Crystal record: Fe2Ni9Ge (P4/mmm)

The starting structure is a calculated one from the Alexandria database (agm005833573).

Method
The DFT code relaxed the cell in r2SCAN, with the DFT code's soft PAW datasets, plane waves to 500 eV, Gaussian smearing of 0.1 eV. A copy was also relaxed with the hybrid HSE06.

Computing times, on virtual CPUs of a shared AMD EPYC server
Method | k-points | One run
r2SCAN | 9×9×3 | 2.1 min on 1 CPU
r2SCAN+rVV10 | 9×9×3 | 67 s on 1 CPU
HSE06 | 9×9×3 | 66 s on 16 CPUs
PBEsol+DMFT (w2dynamics) | 10×10×4 | not given
One run is the wall time to compute the 12-atom cell from scratch, at fixed geometry with those k-points, plus any analysis of its bands, orbitals and charges, which differs between methods. DMFT's k-points and times are for primitive cells, which can have fewer atoms, and one run covers its bands and all the iterations of its loop.

r2SCAN tends to overstate a metal's moments. HSE06 tends to make a metal's bands too wide and its moments too large, so a GGA is often nearer to measurement. Bulk Fe2Ni9Ge was computed with parallel spins. At its relaxed geometry under PBEsol, the lower of two antiparallel starts ends within 15 meV per magnetic atom, so the true order is left open.

Properties
Formation energy (eV/atom): r2SCAN gives −0.158, HSE06 gives −0.265
Spin moment per atom (μB): r2SCAN gives 0.96, HSE06 gives 1.17
Volume per atom (Å³): r2SCAN gives 10.93, HSE06 gives 11.28
Bulk modulus (GPa): r2SCAN gives 212

It has no band gap in r2SCAN, and the states at the Fermi level are mainly Ni d. It has none in HSE06 either. Dynamical mean-field theory (PBEsol+DMFT in w2dynamics; U = 6.6 eV and J = 0.82 eV on Fe d; U = 8.5 eV and J = 0.93 eV on Ni d) describes the paramagnet at 600 K. Such results depend on U and J. The paramagnet is a bad metal, in which d electrons of Fe scatter too strongly to form quasiparticles, so it has no mass enhancement. It has unscreened d moments of up to 2.6 μB.

Stability
At 0 K, PBEsol in a DFT program finds no imaginary vibration at the zone centre.

Structure
The crystal is tetragonal (P4/mmm). Its primitive cell in JSON:
{"lattice_angstrom": [[3.5225, 0.0, 0.0], [0.0, 3.5225, 0.0], [0.0, 0.0, 10.57]], "species": ["Fe", "Fe", "Ni", "Ni", "Ni", "Ni", "Ni", "Ni", "Ni", "Ni", "Ni", "Ge"], "fractional": [[0.0, 0.0, 0.3348], [0.0, 0.0, 0.6652], [0.5, 0.5, 0.0], [0.0, 0.5, 0.5], [0.5, 0.0, 0.5], [0.5, 0.5, 0.3338], [0.5, 0.5, 0.6662], [0.0, 0.5, 0.1696], [0.0, 0.5, 0.8304], [0.5, 0.0, 0.1696], [0.5, 0.0, 0.8304], [0.0, 0.0, 0.0]]}